Computed properties of Ta7Mo (Cmmm)

The starting structure is a calculated one from the Alexandria database (agm003264801).

Our DFT code relaxed the cell in r2SCAN, with our DFT code's soft PAW datasets, plane waves to 500 eV, Gaussian smearing of 0.1 eV. A copy was also relaxed with the hybrid HSE06 (our DFT code), PBEsol (our DFT code) and the machine-learned potential PET-OMat-S.

Computing times, on virtual CPUs of a shared AMD EPYC server
Method | k-points | One run
r2SCAN (our DFT code) | 7×7×12 | 99 s on 1 CPU
r2SCAN (VASP) | 7×7×12 | not given
PBEsol (our DFT code) | 7×7×12 | 63 s on 1 CPU
TPSS (VASP) | 7×7×12 | not given
HSE06 (our DFT code) | 6×6×10 | 1.7 min on 8 CPUs
PET-OMat-S | n/a | under 1 s on 1 CPU
One run is the wall time to compute the 8-atom cell from scratch, at fixed geometry with those k-points, plus any analysis of its bands, orbitals and charges, which differs between methods.

HSE06 tends to make a metal's bands too wide and its moments too large, so a GGA is often nearer to measurement. The density of states is a broadened average over interpolated bands, and can be 20% or more from the value at the Fermi level itself.

Orthorhombic, Cmmm (No. 65), with a = 6.581 Å, b = 13.149 Å, c = 3.273 Å
Mo 2b (0, 1/2, 0)
Ta 2a (0, 0, 0), 4i (0, 0.2455, 0), 8q (0.258, 0.1220, 1/2)

Property | r2SCAN | HSE06 | PBEsol | PET-OMat-S
Formation energy (eV/atom) | −0.045 | −0.058 | −0.042 | −0.043
Volume per atom (Å³) | 17.70 | 17.72 | 17.32 | 17.92
Bulk modulus (GPa) | n/a | 210 | 215 | 190
Density of states at E_F (states/eV per atom) | 1.14 | 0.97 | 1.16 | n/a
Shear modulus (GPa) | n/a | n/a | 68 | 40
Debye temperature from elasticity (K) | n/a | n/a | 264 | 204
Highest phonon at Γ (cm⁻¹) | 199 | 201 | 199 | 186

It has no band gap in r2SCAN, and the states at the Fermi level are mainly Ta d. It has none in HSE06 either.

At 0 K, r2SCAN finds no imaginary vibration at the zone centre.